Relaxed structures: FeRu3Al12

Biaxial strain was applied to FeRu3Al12 in the (001) plane. Positive strain is tensile. Indices refer to the conventional cell of the ordered crystal (Amm2). On the tetragonal axes of the simpler crystal in which Ru and Fe aren't told apart, (001) is of the type {110}. The atoms and the rest of the lattice relaxed, so that the only stress is the imposed one.

FeRu3Al12 (Amm2), relaxed in r2SCAN (VASP):
{"group": "Amm2", "cell": {"a": 6.469, "b": 9.096, "c": 9.094}, "sites": [["Al", "4c", 0.2376, 0, 0.8357], ["Al", "4c", 0.2402, 0, 0.1513], ["Al", "4d", 0, 0.2457, 0.25], ["Al", "4e", 0.5, 0.243, 0.754], ["Al", "8f", 0.2684, 0.1532, 0.5055], ["Fe", "2b", 0.5, 0, 0.6569], ["Ru", "2b", 0.5, 0, 0.3442], ["Ru", "4d", 0, 0.1578, 0.9976]]}

FeRu3Al12 (Amm2), relaxed in SG4 (VASP):
{"group": "Amm2", "cell": {"a": 6.42, "b": 9.097, "c": 9.104}, "sites": [["Al", "4c", 0.2378, 0, 0.8348], ["Al", "4c", 0.2444, 0, 0.1495], ["Al", "4d", 0, 0.2429, 0.2511], ["Al", "4e", 0.5, 0.2428, 0.7547], ["Al", "8f", 0.2663, 0.1533, 0.506], ["Fe", "2b", 0.5, 0, 0.6552], ["Ru", "2b", 0.5, 0, 0.3457], ["Ru", "4d", 0, 0.1562, 0.9974]]}

FeRu3Al12 (Amm2), -0.75% biaxial strain in the (001) plane, relaxed in r2SCAN (VASP):
{"group": "Amm2", "cell": {"a": 6.421, "b": 9.028, "c": 9.133}, "sites": [["Al", "4c", 0.238, 0, 0.8357], ["Al", "4c", 0.2416, 0, 0.1504], ["Al", "4d", 0, 0.2449, 0.2503], ["Al", "4e", 0.5, 0.243, 0.754], ["Al", "8f", 0.2685, 0.1533, 0.5058], ["Fe", "2b", 0.5, 0, 0.6565], ["Ru", "2b", 0.5, 0, 0.3444], ["Ru", "4d", 0, 0.1578, 0.9975]]}

FeRu3Al12 (Amm2), -0.75% biaxial strain in the (001) plane, relaxed in PBEsol (VASP):
{"group": "Amm2", "cell": {"a": 6.405, "b": 9.019, "c": 9.139}, "sites": [["Al", "4c", 0.2382, 0, 0.8354], ["Al", "4c", 0.2445, 0, 0.1492], ["Al", "4d", 0, 0.2431, 0.2511], ["Al", "4e", 0.5, 0.2428, 0.7544], ["Al", "8f", 0.2674, 0.1535, 0.506], ["Fe", "2b", 0.5, 0, 0.6555], ["Ru", "2b", 0.5, 0, 0.3452], ["Ru", "4d", 0, 0.1569, 0.9975]]}

FeRu3Al12 (Amm2), -0.75% biaxial strain in the (001) plane, relaxed in SG4 (VASP):
{"group": "Amm2", "cell": {"a": 6.371, "b": 9.029, "c": 9.146}, "sites": [["Al", "4c", 0.2382, 0, 0.8348], ["Al", "4c", 0.2464, 0, 0.1482], ["Al", "4d", 0, 0.2416, 0.2517], ["Al", "4e", 0.5, 0.2427, 0.7549], ["Al", "8f", 0.2664, 0.1533, 0.5064], ["Fe", "2b", 0.5, 0, 0.6549], ["Ru", "2b", 0.5, 0, 0.3457], ["Ru", "4d", 0, 0.1562, 0.9973]]}

FeRu3Al12 (Amm2), -1.5% biaxial strain in the (001) plane, relaxed in r2SCAN (VASP):
{"group": "Amm2", "cell": {"a": 6.373, "b": 8.96, "c": 9.174}, "sites": [["Al", "4c", 0.2385, 0, 0.8358], ["Al", "4c", 0.2433, 0, 0.1494], ["Al", "4d", 0, 0.2438, 0.2507], ["Al", "4e", 0.5, 0.2429, 0.7541], ["Al", "8f", 0.2687, 0.1535, 0.5061], ["Fe", "2b", 0.5, 0, 0.6561], ["Ru", "2b", 0.5, 0, 0.3445], ["Ru", "4d", 0, 0.1578, 0.9974]]}

FeRu3Al12 (Amm2), -1.5% biaxial strain in the (001) plane, relaxed in PBEsol (VASP):
{"group": "Amm2", "cell": {"a": 6.357, "b": 8.951, "c": 9.182}, "sites": [["Al", "4c", 0.2386, 0, 0.8353], ["Al", "4c", 0.2464, 0, 0.148], ["Al", "4d", 0, 0.2417, 0.2517], ["Al", "4e", 0.5, 0.2426, 0.7545], ["Al", "8f", 0.2675, 0.1536, 0.5065], ["Fe", "2b", 0.5, 0, 0.6552], ["Ru", "2b", 0.5, 0, 0.3453], ["Ru", "4d", 0, 0.1568, 0.9974]]}

FeRu3Al12 (Amm2), -1.5% biaxial strain in the (001) plane, relaxed in SG4 (VASP):
{"group": "Amm2", "cell": {"a": 6.323, "b": 8.961, "c": 9.189}, "sites": [["Al", "4c", 0.2385, 0, 0.8347], ["Al", "4c", 0.2484, 0, 0.1469], ["Al", "4d", 0, 0.24, 0.2523], ["Al", "4e", 0.5, 0.2425, 0.755], ["Al", "8f", 0.2666, 0.1534, 0.5068], ["Fe", "2b", 0.5, 0, 0.6546], ["Ru", "2b", 0.5, 0, 0.3457], ["Ru", "4d", 0, 0.1562, 0.9972]]}

FeRu3Al12 (Amm2), -2.25% biaxial strain in the (001) plane, relaxed in r2SCAN (VASP):
{"group": "Amm2", "cell": {"a": 6.324, "b": 8.892, "c": 9.217}, "sites": [["Al", "4c", 0.2389, 0, 0.8358], ["Al", "4c", 0.2455, 0, 0.1479], ["Al", "4d", 0, 0.2425, 0.2512], ["Al", "4e", 0.5, 0.2426, 0.7543], ["Al", "8f", 0.269, 0.1537, 0.5067], ["Fe", "2b", 0.5, 0, 0.6556], ["Ru", "2b", 0.5, 0, 0.3447], ["Ru", "4d", 0, 0.1578, 0.9972]]}

FeRu3Al12 (Amm2), -2.25% biaxial strain in the (001) plane, relaxed in PBEsol (VASP):
{"group": "Amm2", "cell": {"a": 6.309, "b": 8.883, "c": 9.226}, "sites": [["Al", "4c", 0.2388, 0, 0.8353], ["Al", "4c", 0.2484, 0, 0.1466], ["Al", "4d", 0, 0.2402, 0.2523], ["Al", "4e", 0.5, 0.2425, 0.7547], ["Al", "8f", 0.2678, 0.1536, 0.5069], ["Fe", "2b", 0.5, 0, 0.6549], ["Ru", "2b", 0.5, 0, 0.3453], ["Ru", "4d", 0, 0.1568, 0.9972]]}

FeRu3Al12 (Amm2), -2.25% biaxial strain in the (001) plane, relaxed in SG4 (VASP):
{"group": "Amm2", "cell": {"a": 6.275, "b": 8.892, "c": 9.232}, "sites": [["Al", "4c", 0.2385, 0, 0.8345], ["Al", "4c", 0.2506, 0, 0.1454], ["Al", "4d", 0, 0.2381, 0.253], ["Al", "4e", 0.5, 0.2423, 0.7553], ["Al", "8f", 0.2669, 0.1535, 0.5074], ["Fe", "2b", 0.5, 0, 0.6543], ["Ru", "2b", 0.5, 0, 0.3457], ["Ru", "4d", 0, 0.1562, 0.997]]}

FeRu3Al12 (Amm2), -2.25% biaxial strain in the (001) plane, other dimensions held, relaxed in r2SCAN (VASP):
{"group": "Amm2", "cell": {"a": 6.324, "b": 8.892, "c": 9.094}, "sites": [["Al", "4c", 0.238, 0, 0.8345], ["Al", "4c", 0.2457, 0, 0.148], ["Al", "4d", 0, 0.2418, 0.2513], ["Al", "4e", 0.5, 0.2423, 0.7551], ["Al", "8f", 0.2683, 0.1536, 0.5069], ["Fe", "2b", 0.5, 0, 0.6557], ["Ru", "2b", 0.5, 0, 0.3448], ["Ru", "4d", 0, 0.1576, 0.997]]}

FeRu3Al12 (Amm2), -2.25% biaxial strain in the (001) plane, other dimensions held, relaxed in PBEsol (VASP):
{"group": "Amm2", "cell": {"a": 6.309, "b": 8.883, "c": 9.098}, "sites": [["Al", "4c", 0.2377, 0, 0.8338], ["Al", "4c", 0.2489, 0, 0.1465], ["Al", "4d", 0, 0.2392, 0.2524], ["Al", "4e", 0.5, 0.2421, 0.7556], ["Al", "8f", 0.2671, 0.1536, 0.5072], ["Fe", "2b", 0.5, 0, 0.6549], ["Ru", "2b", 0.5, 0, 0.3454], ["Ru", "4d", 0, 0.1566, 0.997]]}

FeRu3Al12 (Amm2), -2.25% biaxial strain in the (001) plane, other dimensions held, relaxed in SG4 (VASP):
{"group": "Amm2", "cell": {"a": 6.275, "b": 8.892, "c": 9.104}, "sites": [["Al", "4c", 0.2372, 0, 0.8329], ["Al", "4c", 0.2511, 0, 0.1451], ["Al", "4d", 0, 0.237, 0.2532], ["Al", "4e", 0.5, 0.2419, 0.7564], ["Al", "8f", 0.2662, 0.1534, 0.5078], ["Fe", "2b", 0.5, 0, 0.6543], ["Ru", "2b", 0.5, 0, 0.3458], ["Ru", "4d", 0, 0.1561, 0.9968]]}
